Relaxed structures: ZrCuSiAs

Films of ZrCuSiAs with (100) faces were cut to different thicknesses. Each has the bulk's composition, and bare surfaces. Indices refer to the conventional cell of the ordered crystal (P4/nmm). The in-plane lattice was held at the bulk's, and all atoms relaxed.

The (100) surface of ZrCuSiAs (P4/nmm), 3.6 Å film, relaxed in PBEsol (GPAW):
8
Lattice="3.6395 0 0 0 9.5151 0 0 0 14.8198" pbc="T T F"
As 0 3.669 5.976
Cu 1.82 5.124 6.503
Si 1.82 9.19 6.735
Zr 1.82 2.314 7.398
Zr 0 7.201 7.422
Si 0 0.326 8.085
Cu 0 4.391 8.317
As 1.82 5.846 8.844

The (100) surface of ZrCuSiAs (P4/nmm), 5.5 Å film, relaxed in PBEsol (GPAW):
12
Lattice="3.6395 0 0 0 9.5151 0 0 0 16.6397" pbc="T T F"
As 0 3.216 6.33
Cu 1.82 4.771 6.581
Zr 0 7.276 6.592
Si 1.82 9.396 6.601
Zr 1.82 2.175 8.32
Cu 0 4.694 8.32
As 1.82 6.606 8.32
Si 0 9.496 8.32
Zr 0 7.276 10.047
Si 1.82 9.396 10.039
Cu 1.82 4.771 10.058
As 0 3.216 10.31

The (100) surface of ZrCuSiAs (P4/nmm), 7.3 Å film, relaxed in PBEsol (GPAW):
16
Lattice="3.6395 0 0 0 9.5151 0 0 0 18.4595" pbc="T T F"
As 0 3.357 6.247
Cu 1.82 4.838 6.633
Si 1.82 9.387 6.62
Zr 0 7.314 6.721
Zr 1.82 2.196 8.143
Cu 0 4.738 8.34
Si 0 9.503 8.268
As 1.82 6.535 8.446
As 0 2.98 10.013
Cu 1.82 4.777 10.12
Si 1.82 0.012 10.191
Zr 0 7.319 10.317
Zr 1.82 2.201 11.739
Si 0 0.128 11.839
Cu 0 4.677 11.827
As 1.82 6.158 12.213

The (100) surface of ZrCuSiAs (P4/nmm), 9.1 Å film, relaxed in PBEsol (GPAW):
20
Lattice="3.6395 0 0 0 9.5151 0 0 0 20.2794" pbc="T T F"
As 0 3.264 6.289
Cu 1.82 4.757 6.612
Si 1.82 9.41 6.595
Zr 0 7.346 6.662
Zr 1.82 2.177 8.246
Si 0 0.003 8.277
As 1.82 6.466 8.346
Cu 0 4.693 8.361
Si 1.82 0.016 10.14
As 0 2.97 10.14
Cu 1.82 4.73 10.14
Zr 0 7.37 10.14
Cu 0 4.693 11.918
As 1.82 6.466 11.934
Si 0 0.003 12.002
Zr 1.82 2.177 12.033
Zr 0 7.346 13.618
Cu 1.82 4.757 13.668
Si 1.82 9.41 13.684
As 0 3.264 13.99
